Relaxed structures: Ca2FeOsO6

Films of Ca2FeOsO6 with (010) faces were cut to different thicknesses. Each has the bulk's composition, and bare surfaces. The in-plane lattice was held at the bulk's, and all atoms relaxed.

Ca2FeOsO6 (P21/c), spin-polarized, relaxed in r2SCAN:
{"group": "P2_1/c", "cell": {"a": 5.391, "b": 5.531, "c": 9.382, "beta": 125.03}, "sites": [["Ca", "4e", 0.2372, 0.5523, 0.2494], ["Fe", "2a", 0, 0, 0], ["O", "4e", 0.1609, 0.7021, 0.9546], ["O", "4e", 0.2542, 0.2088, 0.9534], ["O", "4e", 0.3406, 0.5247, 0.7526], ["Os", "2d", 0.5, 0, 0.5]]}

The (010) surface of Ca2FeOsO6 (P21/c), 5.5 Å film, spin-polarized, relaxed in r2SCAN:
20
Lattice="5.3894 0.0003 0 -0.005 7.6824 0 0 0 18.0397" pbc="T T F"
O 1.606 3.688 6.607
O 1.727 0.141 6.71
Ca 2.547 5.782 7.269
O 4.965 1.927 7.481
Fe 0.255 0.075 7.736
Os 0.126 3.774 7.717
Ca 2.691 1.921 7.782
O 0.3 5.743 7.787
O 3.687 4.122 8.54
O 3.633 7.398 8.656
O 0.94 3.557 9.384
O 0.995 0.281 9.5
O 2.997 1.902 10.253
Fe 2.947 3.917 10.303
Ca 5.383 5.762 10.258
Os 2.818 7.615 10.322
O 2.268 5.769 10.558
Ca 5.244 1.941 10.77
O 4.419 3.983 11.33
O 4.298 7.529 11.433

The (010) surface of Ca2FeOsO6 (P21/c), 5.5 Å film, spin-polarized, relaxed in PBEsol (doubtful):
20
Lattice="5.3183 -0.0003 0 -0.0057 7.6008 0 0 0 18.0397" pbc="T T F"
O 1.516 3.683 6.551
O 1.624 0.139 6.733
Ca 2.498 5.73 7.216
O 5.001 1.883 7.577
Ca 2.694 1.898 7.689
Fe 0.219 0.068 7.825
Os 0.167 3.734 7.8
O 0.317 5.686 7.903
O 3.642 4.045 8.458
O 3.57 7.337 8.521
O 0.914 3.537 9.519
O 0.986 0.244 9.582
O 2.979 1.885 10.137
Fe 2.875 3.868 10.215
Os 2.823 7.534 10.239
Ca 0.032 5.699 10.351
O 2.339 5.684 10.463
Ca 5.16 1.929 10.824
O 4.28 3.939 11.306
O 4.172 7.483 11.489

The (010) surface of Ca2FeOsO6 (P21/c), 8.3 Å film, spin-polarized, relaxed in PBEsol (doubtful):
30
Lattice="5.3183 -0.0003 0 -0.0057 7.6008 0 0 0 20.7955" pbc="T T F"
O 1.661 0.137 6.738
O 1.598 3.636 6.665
O 4.894 1.89 7.399
Ca 2.538 5.737 7.358
Fe 0.17 0.083 7.699
Os 0.082 3.692 7.724
O 0.216 5.652 7.654
Ca 2.652 1.862 7.839
O 3.672 4.067 8.643
O 3.675 7.301 8.719
O 1.037 0.342 9.403
O 0.946 3.447 9.384
Ca 5.204 5.744 9.968
O 3.134 1.886 10.31
Os 2.659 0 10.398
Fe 2.656 3.8 10.398
O 2.179 5.715 10.486
Ca 0.109 1.857 10.827
O 4.367 4.153 11.411
O 4.276 7.258 11.392
O 1.638 0.3 12.076
O 1.64 3.534 12.152
Ca 2.661 5.739 12.956
O 5.096 1.948 13.142
Os 5.23 3.909 13.071
Fe 5.143 7.518 13.096
Ca 2.775 1.863 13.438
O 0.418 5.71 13.397
O 3.714 3.964 14.131
O 3.651 7.464 14.057

The (010) surface of Ca2FeOsO6 (P21/c), 11.0 Å film, spin-polarized, relaxed in r2SCAN:
40
Lattice="5.3894 0.0003 0 -0.005 7.6824 0 0 0 23.5512" pbc="T T F"
O 1.69 0.115 6.72
O 1.603 3.682 6.654
O 4.934 1.933 7.384
Ca 2.57 5.813 7.514
Os 0.091 3.724 7.644
Fe 0.186 0.039 7.675
O 0.228 5.722 7.751
Ca 2.685 1.841 7.861
O 3.744 4.069 8.626
O 3.762 7.405 8.748
O 0.971 3.574 9.332
O 1.087 0.382 9.37
Ca 5.312 5.788 10.101
O 3.176 1.923 10.263
Os 2.726 0.034 10.398
Fe 2.725 3.838 10.351
O 2.264 5.795 10.428
Ca 0.057 1.916 10.78
O 4.342 4.19 11.517
O 4.308 7.362 11.521
O 1.65 0.349 12.034
O 1.615 3.521 12.031
Ca 2.749 5.757 12.772
O 4.961 1.954 13.123
Os 0.029 3.875 13.153
Fe 0.028 7.679 13.2
O 0.479 5.764 13.288
Ca 2.62 1.947 13.45
O 3.779 4.223 14.181
O 3.663 7.416 14.219
O 1.07 3.563 14.804
O 1.051 0.228 14.925
Ca 5.377 5.682 15.69
O 2.925 1.881 15.8
Fe 2.878 3.88 15.876
Os 2.783 7.565 15.907
Ca 5.268 1.972 16.037
O 2.236 5.774 16.167
O 4.382 3.956 16.832
O 4.296 7.524 16.897

The (010) surface of Ca2FeOsO6 (P21/c), 11.0 Å film, spin-polarized, relaxed in PBEsol (doubtful):
40
Lattice="5.3183 -0.0003 0 -0.0057 7.6008 0 0 0 23.5512" pbc="T T F"
O 1.595 3.66 6.642
O 1.676 0.13 6.753
O 4.921 1.892 7.395
Ca 2.539 5.74 7.392
Fe 0.192 0.083 7.727
Os 0.1 3.705 7.726
O 0.223 5.661 7.694
Ca 2.675 1.879 7.777
O 3.662 4.062 8.626
O 3.707 7.306 8.728
O 1.039 0.35 9.417
O 0.894 3.471 9.399
Ca 5.216 5.729 10.057
O 3.147 1.895 10.199
Fe 2.752 3.79 10.343
Os 2.692 0.032 10.37
O 2.19 5.731 10.42
Ca 0.059 1.872 10.84
O 4.308 4.165 11.521
O 4.227 7.252 11.503
O 1.652 0.365 12.03
O 1.571 3.452 12.049
Ca 2.715 5.672 12.712
O 4.852 1.93 13.131
Os 0.03 3.832 13.182
Fe 0.09 7.591 13.208
O 0.485 5.696 13.352
Ca 2.559 1.928 13.494
O 3.696 4.15 14.135
O 3.55 7.272 14.152
O 1.051 3.506 14.823
O 1.005 0.262 14.925
Fe 2.848 3.883 15.825
Ca 0.012 5.679 15.774
Os 2.756 7.505 15.825
O 2.885 1.861 15.857
Ca 5.201 1.939 16.16
O 2.259 5.693 16.156
O 4.333 3.931 16.798
O 4.251 7.46 16.909
